Tetragonal Y2Pt5Si2 from first principles

The starting structure is a calculated one from the Alexandria database (agm005568101).

The DFT code relaxed the cell in PBEsol, with the DFT code's soft PAW datasets, plane waves to 420 eV, Gaussian smearing of 0.1 eV. A copy was also relaxed with the hybrid HSE06, the machine-learned potential PET-OMat-S and r2SCAN.

Computing times, on virtual CPUs of a shared AMD EPYC server
Method | k-points | One run
PBEsol | 7×7×4 | 25 s on 1 CPU
r2SCAN | 7×7×4 | 18 s on 1 CPU
HSE06 | 7×7×4 | 32 s on 6 CPUs
HSEsol | 7×7×4 | 75 s on 12 CPUs
PET-OMat-S | n/a | under 1 s on 1 CPU
One run is the wall time to compute the 9-atom cell from scratch, at fixed geometry with those k-points, plus any analysis of its bands, orbitals and charges, which differs between methods.

HSE06 tends to make a metal's bands too wide and its moments too large, so a GGA is often nearer to measurement. The density of states is a broadened average over interpolated bands, and can be 20% or more from the value at the Fermi level itself.

The crystal is tetragonal (P4/mmm). Its primitive cell in extended XYZ format, in Å:
9
Lattice="4.1145 0 0 0 4.1145 0 0 0 8.9274" pbc="T T T"
Si 2.057 2.057 3.301
Si 2.057 2.057 5.627
Y 0 0 0
Y 0 0 4.464
Pt 2.057 2.057 0
Pt 0 2.057 2.075
Pt 0 2.057 6.853
Pt 2.057 0 2.075
Pt 2.057 0 6.853

At 0 K, PBEsol finds no imaginary vibration at the zone centre.

Property | Method and value
Formation energy (eV/atom) | PBEsol gives −1.124, HSE06 gives −1.266, PET-OMat-S gives −1.105, r2SCAN gives −1.178
Volume per atom (Å³) | PBEsol gives 16.79, HSE06 gives 17.03, PET-OMat-S gives 17.40, r2SCAN gives 17.14
Bulk modulus (GPa) | PBEsol gives 176, HSE06 gives 167, PET-OMat-S gives 155, r2SCAN gives 168
Density of states at E_F (states/eV per atom) | PBEsol gives 0.37, HSE06 gives 0.29, r2SCAN gives 0.36
Shear modulus (GPa) | PBEsol gives 65, HSE06 gives 64, PET-OMat-S gives 53, r2SCAN gives 60
Debye temperature from elasticity (K) | PBEsol gives 288, HSE06 gives 286, PET-OMat-S gives 261, r2SCAN gives 279

It has no band gap in PBEsol. It has none in HSE06 or HSEsol either. With 10×10×5 k-points in place of 7×7×4, PBEsol gives a density of states at E_F of 0.40 states/eV per atom.